InAl2B2As5 (P1)

InAl2B2As5 was derived from InAl2B2As5 (Cm; itself made from AlAs by substitution) by rearranging the B and Al atoms into a pattern of space group P1.

VASP relaxed the cell in HSE06, with PBE PAW potentials (B, Al, As, In_d), a 520 eV cutoff, Gaussian smearing of 0.02 eV, 25% exact exchange screened at 0.2 1/Å, and energies, forces and stresses corrected to twice the k-points along each axis by r2SCAN's change. A copy was also relaxed with r2SCAN (VASP).

Computing times, on virtual CPUs of a shared Intel Xeon server
Method | k-points | One run
HSE06 (VASP) | 3×3×2 | 15 min on 16 CPUs
r2SCAN (VASP) | 4×4×2 | 4.7 min on 4 CPUs
MS-PBEl (VASP) | 4×4×2 | 7.2 min on 2 CPUs
MN15 (VASP) | 2×2×1 | 7.2 min on 2 CPUs
One run is the wall time to compute the 20-atom cell from scratch, at fixed geometry with those k-points, plus any analysis of its bands, orbitals and charges, which differs between methods. Semilocal runs correct the energies, forces and stresses of HSE06 (VASP) for a coarse k-mesh, and a single run's time leaves them out.

The HSE06 k-mesh is coarse, which can put its gap about 0.05 eV off.

The crystal is triclinic (P1). Its primitive cell in extended XYZ format, in Å:
20
Lattice="-1.4822 -3.7949 5.1986 1.4773 -3.7878 -5.1948 8.4844 1.8984 5.1881" pbc="T T T"
B 3.614 -3.831 1.093
B 3.695 0.036 1.105
B 6.006 -1.89 -1.103
B 0.206 -3.792 0.017
Al 4.787 -1.89 4.211
Al 7.007 -1.897 10.345
Al 2.74 -1.898 -2.04
Al 1.258 -1.897 3.154
As 0.483 -2.105 -1.188
As 0.466 -5.479 -1.196
As 3.185 -3.798 -3.452
As 1.571 -3.788 1.635
As 4.151 -1.881 -0.022
As 2.577 -1.907 5.235
As 4.748 -3.956 2.863
As 4.809 0.175 2.871
As 7.526 -1.888 0.332
As 6.678 -1.892 5.773
In 7.235 -3.777 2.048
In 7.276 -0.002 2.053

At 0 K, the machine-learned potential MACE-MPA-0 finds no imaginary vibration in a supercell of 80 atoms.

Property | HSE06 | r2SCAN
Band gap (eV) | 1.23 | 0.90
Formation energy (eV/atom) | −0.199 | −0.196
Volume per atom (Å³) | 19.63 | 19.78

In HSE06 the gap is direct in this ordered cell; the valence edge is mainly As p. MN15 typically makes a semiconductor's gap 1.1 eV too wide. The hybrid MN15 in the program VASP disagrees on the band gap, giving 2.66 eV. PBEsol in the program GPAW disagrees on the band gap, giving 0.50 eV.